Relaxed structures: ScRu4Sn3

In ScRu4Sn3, one Sn atom in 12 (site 2 of 2) was replaced by Al or As. All runs used one cell of 32 atoms, in which the atoms and the lattice relaxed.

ScRu4Sn3 (I4/mmm), relaxed in HSE06:
{"group": "I4/mmm", "cell": {"a": 4.493, "c": 12.706}, "sites": [["Ru", "8g", 0, 0.5, 0.1287], ["Sc", "2a", 0, 0, 0], ["Sn", "2b", 0, 0, 0.5], ["Sn", "4e", 0, 0, 0.2472]]}

ScRu4Sn3 (I4/mmm), relaxed in HISS:
{"group": "I4/mmm", "cell": {"a": 4.471, "c": 12.66}, "sites": [["Ru", "8g", 0, 0.5, 0.1287], ["Sc", "2a", 0, 0, 0], ["Sn", "2b", 0, 0, 0.5], ["Sn", "4e", 0, 0, 0.2474]]}

Al substituting for Sn (site 2 of 2) in ScRu4Sn3 (I4/mmm), 1 in 12, relaxed in r2SCAN:
{"group": "I4mm", "cell": {"a": 6.357, "c": 25.439}, "sites": [["Al", "2a", 0, 0, 0.6264], ["Ru", "8c", 0.2457, 0.2457, 0.6846], ["Ru", "8c", 0.2483, 0.2483, 0.5652], ["Ru", "8c", 0.2497, 0.2497, 0.3141], ["Ru", "8c", 0.2499, 0.2499, 0.4359], ["Sc", "2a", 0, 0, 0.2488], ["Sc", "2a", 0, 0, 0.7488], ["Sc", "4b", 0, 0.5, 0.0006], ["Sn", "2a", 0, 0, 0.001], ["Sn", "2a", 0, 0, 0.1269], ["Sn", "2a", 0, 0, 0.3737], ["Sn", "2a", 0, 0, 0.5021], ["Sn", "2a", 0, 0, 0.8735], ["Sn", "4b", 0, 0.5, 0.1235], ["Sn", "4b", 0, 0.5, 0.2493], ["Sn", "4b", 0, 0.5, 0.3765]]}

Al substituting for Sn (site 2 of 2) in ScRu4Sn3 (I4/mmm), 1 in 12, relaxed in PBEsol:
{"group": "I4mm", "cell": {"a": 6.33, "c": 25.305}, "sites": [["Al", "2a", 0, 0, 0.6264], ["Ru", "8c", 0.2455, 0.2455, 0.6846], ["Ru", "8c", 0.2483, 0.2483, 0.5651], ["Ru", "8c", 0.2497, 0.2497, 0.314], ["Ru", "8c", 0.2499, 0.2499, 0.436], ["Sc", "2a", 0, 0, 0.2486], ["Sc", "2a", 0, 0, 0.7489], ["Sc", "4b", 0, 0.5, 0.0006], ["Sn", "2a", 0, 0, 0.001], ["Sn", "2a", 0, 0, 0.127], ["Sn", "2a", 0, 0, 0.3736], ["Sn", "2a", 0, 0, 0.5019], ["Sn", "2a", 0, 0, 0.8735], ["Sn", "4b", 0, 0.5, 0.1234], ["Sn", "4b", 0, 0.5, 0.2493], ["Sn", "4b", 0, 0.5, 0.3766]]}

Al substituting for Sn (site 2 of 2) in ScRu4Sn3 (I4/mmm), 1 in 12, relaxed in HSE06:
{"group": "I4mm", "cell": {"a": 6.329, "c": 25.342}, "sites": [["Al", "2a", 0, 0, 0.6264], ["Ru", "8c", 0.2462, 0.2462, 0.6847], ["Ru", "8c", 0.2486, 0.2486, 0.5651], ["Ru", "8c", 0.2497, 0.2497, 0.3141], ["Ru", "8c", 0.2499, 0.2499, 0.4359], ["Sc", "2a", 0, 0, 0.2488], ["Sc", "2a", 0, 0, 0.7487], ["Sc", "4b", 0, 0.5, 0.0007], ["Sn", "2a", 0, 0, 0.001], ["Sn", "2a", 0, 0, 0.1267], ["Sn", "2a", 0, 0, 0.3739], ["Sn", "2a", 0, 0, 0.5022], ["Sn", "2a", 0, 0, 0.8736], ["Sn", "4b", 0, 0.5, 0.1236], ["Sn", "4b", 0, 0.5, 0.2492], ["Sn", "4b", 0, 0.5, 0.3764]]}

Al substituting for Sn (site 2 of 2) in ScRu4Sn3 (I4/mmm), 1 in 12, relaxed in HISS:
{"group": "I4mm", "cell": {"a": 6.3, "c": 25.245}, "sites": [["Al", "2a", 0, 0, 0.6263], ["Ru", "8c", 0.2465, 0.2465, 0.6848], ["Ru", "8c", 0.2488, 0.2488, 0.565], ["Ru", "8c", 0.2497, 0.2497, 0.3142], ["Ru", "8c", 0.2499, 0.2499, 0.4359], ["Sc", "2a", 0, 0, 0.2489], ["Sc", "2a", 0, 0, 0.7487], ["Sc", "4b", 0, 0.5, 0.0007], ["Sn", "2a", 0, 0, 0.0009], ["Sn", "2a", 0, 0, 0.1266], ["Sn", "2a", 0, 0, 0.374], ["Sn", "2a", 0, 0, 0.5023], ["Sn", "2a", 0, 0, 0.8738], ["Sn", "4b", 0, 0.5, 0.1237], ["Sn", "4b", 0, 0.5, 0.2491], ["Sn", "4b", 0, 0.5, 0.3762]]}

As substituting for Sn (site 2 of 2) in ScRu4Sn3 (I4/mmm), 1 in 12, relaxed in r2SCAN:
{"group": "I4mm", "cell": {"a": 6.364, "c": 25.423}, "sites": [["As", "2a", 0, 0, 0.6275], ["Ru", "8c", 0.2422, 0.2422, 0.566], ["Ru", "8c", 0.2433, 0.2433, 0.6841], ["Ru", "8c", 0.2491, 0.2491, 0.9361], ["Ru", "8c", 0.2496, 0.2496, 0.3137], ["Sc", "2a", 0, 0, 0.2492], ["Sc", "2a", 0, 0, 0.7498], ["Sc", "4b", 0, 0.5, 0.0005], ["Sn", "2a", 0, 0, 0.0014], ["Sn", "2a", 0, 0, 0.1264], ["Sn", "2a", 0, 0, 0.3733], ["Sn", "2a", 0, 0, 0.4988], ["Sn", "2a", 0, 0, 0.8733], ["Sn", "4b", 0, 0.5, 0.1236], ["Sn", "4b", 0, 0.5, 0.2499], ["Sn", "4b", 0, 0.5, 0.3766]]}

As substituting for Sn (site 2 of 2) in ScRu4Sn3 (I4/mmm), 1 in 12, relaxed in PBEsol:
{"group": "I4mm", "cell": {"a": 6.336, "c": 25.301}, "sites": [["As", "2a", 0, 0, 0.6275], ["Ru", "8c", 0.2424, 0.2424, 0.5658], ["Ru", "8c", 0.2431, 0.2431, 0.6842], ["Ru", "8c", 0.2491, 0.2491, 0.9362], ["Ru", "8c", 0.2495, 0.2495, 0.3136], ["Sc", "2a", 0, 0, 0.2492], ["Sc", "2a", 0, 0, 0.75], ["Sc", "4b", 0, 0.5, 0.0004], ["Sn", "2a", 0, 0, 0.0015], ["Sn", "2a", 0, 0, 0.1266], ["Sn", "2a", 0, 0, 0.3734], ["Sn", "2a", 0, 0, 0.499], ["Sn", "2a", 0, 0, 0.8733], ["Sn", "4b", 0, 0.5, 0.1235], ["Sn", "4b", 0, 0.5, 0.2498], ["Sn", "4b", 0, 0.5, 0.3766]]}

As substituting for Sn (site 2 of 2) in ScRu4Sn3 (I4/mmm), 1 in 12, relaxed in HSE06:
{"group": "I4mm", "cell": {"a": 6.334, "c": 25.303}, "sites": [["As", "2a", 0, 0, 0.6271], ["Ru", "8c", 0.242, 0.242, 0.5662], ["Ru", "8c", 0.2433, 0.2433, 0.6839], ["Ru", "8c", 0.2493, 0.2493, 0.9362], ["Ru", "8c", 0.2497, 0.2497, 0.3136], ["Sc", "2a", 0, 0, 0.2492], ["Sc", "2a", 0, 0, 0.7497], ["Sc", "4b", 0, 0.5, 0.0005], ["Sn", "2a", 0, 0, 0.0014], ["Sn", "2a", 0, 0, 0.1263], ["Sn", "2a", 0, 0, 0.3734], ["Sn", "2a", 0, 0, 0.4988], ["Sn", "2a", 0, 0, 0.8734], ["Sn", "4b", 0, 0.5, 0.1237], ["Sn", "4b", 0, 0.5, 0.2499], ["Sn", "4b", 0, 0.5, 0.3765]]}

As substituting for Sn (site 2 of 2) in ScRu4Sn3 (I4/mmm), 1 in 12, relaxed in HISS:
{"group": "I4mm", "cell": {"a": 6.304, "c": 25.195}, "sites": [["As", "2a", 0, 0, 0.6264], ["Ru", "8c", 0.2416, 0.2416, 0.5662], ["Ru", "8c", 0.2433, 0.2433, 0.6839], ["Ru", "8c", 0.2492, 0.2492, 0.9362], ["Ru", "8c", 0.2498, 0.2498, 0.3136], ["Sc", "2a", 0, 0, 0.249], ["Sc", "2a", 0, 0, 0.7496], ["Sc", "4b", 0, 0.5, 0.0005], ["Sn", "2a", 0, 0, 0.0015], ["Sn", "2a", 0, 0, 0.1262], ["Sn", "2a", 0, 0, 0.3734], ["Sn", "2a", 0, 0, 0.4987], ["Sn", "2a", 0, 0, 0.8735], ["Sn", "4b", 0, 0.5, 0.1239], ["Sn", "4b", 0, 0.5, 0.2499], ["Sn", "4b", 0, 0.5, 0.3763]]}
